Computed properties of Mg3Hg5S6Se2 (P3m1)

This crystal was built from Cd3Zn5S6Se2 (P3m1; itself made from ZnS by substitution) by replacing Zn by Hg, then replacing Cd by Mg.

Method
Structure relaxed by r2SCAN in our DFT code. Also run on that structure: the hybrid HSE06 (VASP). Relaxed separately: PBEsol (our DFT code).

Computing times, on virtual CPUs of a shared AMD EPYC server
Method | k-points | One run
r2SCAN (our DFT code) | 8×8×1 | 1.7 min on 1 CPU
PBEsol (our DFT code) | 8×8×1 | 68 s on 1 CPU
r2SCAN+rVV10+SOC (our DFT code) | 8×8×1 | 83 s on 4 CPUs
HISS (our DFT code) | 8×8×1 | 90 s on 6 CPUs
HSE06 (VASP) | 8×8×1 | not given
One run is the wall time to compute the 16-atom cell from scratch, at fixed geometry with those k-points, plus any analysis of its bands, orbitals and charges, which differs between methods. HSE06 (VASP) takes its exact exchange from every second k-point along each axis.

Spin-orbit coupling is left out of the properties listed below, though the crystal holds Hg. The formation energy's elemental references include the S8 molecule.

Structure
The crystal is trigonal (P3m1). Its primitive cell in extended XYZ format, in Å:
16
Lattice="4.1666 0 0 -2.0833 3.6084 0 0 0 27.2884" pbc="T T T"
S 0 0 16.209
S 2.083 1.203 26.284
S 2.083 1.203 9.607
S 0 2.406 22.842
S 0 2.406 13.072
S 0 0 2.436
Hg 0 2.406 3.315
Hg 0 0 27.159
Hg 2.083 1.203 23.727
Hg 2.083 1.203 7.061
Hg 0 2.406 10.502
Se 0 2.406 5.981
Se 2.083 1.203 19.508
Mg 0 2.406 20.389
Mg 0 0 13.756
Mg 2.083 1.203 16.935

Stability
At 0 K, r2SCAN finds no imaginary vibration at the zone centre.

Properties
Property | Method and value
Band gap (eV) | r2SCAN gives 0.11, HSE06 gives 0.61, PBEsol gives 0.00
Formation energy (eV/atom) | r2SCAN gives −0.733, PBEsol gives −0.623
Volume per atom (Å³) | r2SCAN gives 25.64, PBEsol gives 25.18
Highest TO phonon at Γ (cm⁻¹) | r2SCAN gives 382, PBEsol gives 372

The r2SCAN gap is so narrow that the bands may be crossed or inverted. The hybrid HISS in our DFT code disagrees on the band gap, giving 0.92 eV.